Relaxed structures: Li2Se

The amount of Zn in strained Li2Se was varied, by putting it in place of one Li atom in cells of 48, 24 and 12 atoms. In each cell the atoms and the lattice normal to the strained plane relaxed.

Li2Se (Immm), under +0.5% of biaxial strain in the (110) plane, relaxed in PBE (GPAW):
{"group": "Immm", "cell": {"a": 4.256, "b": 4.267, "c": 6.035}, "sites": [["Li", "4j", 0, 0.5, 0.2498], ["Se", "2a", 0, 0, 0]]}

Zn substituting for Li in Li2Se (Immm), under +0.5% of biaxial strain in the (110) plane, 6.25% Zn, spin-polarized, relaxed in PBE (GPAW):
24
Lattice="0 0 8.597 -4.2674 -6.035 4.2985 4.2674 -6.035 -4.2985" pbc="T T T"
Se 2.134 -9.051 -2.149
Li 2.146 -7.546 -0.012
Se 0 -6.054 0.03
Li 2.136 -4.524 0.004
Se 0 0 0
Li 0 -10.581 2.149
Se -2.108 -9.034 2.149
Se 2.108 -9.034 2.149
Li 0 -7.54 2.149
Li 0 -4.512 2.149
Li 0 -1.506 2.149
Li -2.146 -7.546 4.31
Li 2.146 -7.546 4.31
Se 0 -6.054 4.268
Li -2.136 -4.524 4.294
Li 2.136 -4.524 4.294
Se 0 0 4.298
Li 0 -10.562 6.448
Se -2.134 -9.051 6.448
Li 0 -7.541 6.448
Zn 0 -4.535 6.448
Li 0 -1.5 6.448
Li -2.146 -7.546 8.585
Li -2.136 -4.524 8.601

Zn substituting for Li in Li2Se (Immm), under +0.5% of biaxial strain in the (110) plane, 12.5% Zn, spin-polarized, relaxed in PBE (GPAW):
12
Lattice="-4.2674 0 -4.3879 4.2674 0 -4.3879 0 -6.035 -4.3879" pbc="T T T"
Zn 0 -4.54 -10.97
Li -2.134 -4.531 -8.776
Li 2.134 -4.531 -8.776
Li 0 -4.544 -6.582
Se -2.044 -2.98 -6.582
Se 2.044 -2.98 -6.582
Li 0 -1.324 -6.582
Li -2.134 -1.52 -4.388
Li 2.134 -1.52 -4.388
Se 0 -0.039 -4.271
Li 0 -1.627 -2.194
Se 0 -0.039 -0.116
